Computed properties of NaLi2F3 (P2/m)

The starting structure is that of LiF (Fm-3m), with 1/3 of the Li replaced by Na in one ordered arrangement.

How was it computed?
VASP relaxed the cell in PBEsol, with PBE PAW potentials (Li_sv, F, Na_pv), a 520 eV cutoff, Gaussian smearing of 0.02 eV. That geometry also served for the hybrid HSE06@PBE (GPAW). A copy was also relaxed with the machine-learned potential PET-MAD-S 1.6.

Computing times, on virtual CPUs of a shared server
Method | k-points | One run
PBEsol (VASP) | 5×8×3 | not given
r2SCAN (GPAW) | 5×8×3 | 4.6 min on 2 CPUs
HSE06@PBE (GPAW) | 3×5×2 | 2.1 min on 2 CPUs
PET-MAD-S 1.6 | n/a | under 1 s on 1 CPU
One run is the wall time to compute the 12-atom cell from scratch, at fixed geometry with those k-points, plus any analysis of its bands, orbitals and charges, which differs between methods.

A machine-learned potential finds that this structure, once disturbed, distorts and gains at least 7 meV per atom.

What does the calculation predict?
Band gap (eV): PBEsol gives 7.50, HSE06@PBE gives 9.85
Formation energy (eV/atom): PBEsol gives −2.830, PET-MAD-S 1.6 gives −3.057
Volume per atom (Å³): PBEsol gives 9.62, PET-MAD-S 1.6 gives 9.59
Bulk modulus (GPa): PBEsol gives 63, PET-MAD-S 1.6 gives 63
Harmonic-mean electron mass (m_e): PBEsol gives 0.720

In PBEsol the gap is direct; the valence edge is mainly F p; the conduction edge is mainly F s, Na s and Li s.

What is known of its stability?
At 0 K, PBEsol finds it unstable, with imaginary vibration at the zone centre (down to 55i cm⁻¹).

Where are the atoms?
The crystal is monoclinic (P2/m). Its primitive cell in fractional coordinates:
a, b, c = 5.217, 3, 7.379 Å; α, β, γ = 90°, 90.13°, 90°
Li 0.1616 0.5 0.8246
Li 0 0 0.5
Li 0.8384 0.5 0.1754
Li 0.5 0.5 0.5
F 0.3188 0 0.6577
F 0.8479 0.5 0.6493
F 0.6812 0 0.3423
F 0.5 0.5 0
F 0.1521 0.5 0.3507
F 0 0 0
Na 0.6676 0 0.8251
Na 0.3324 0 0.1749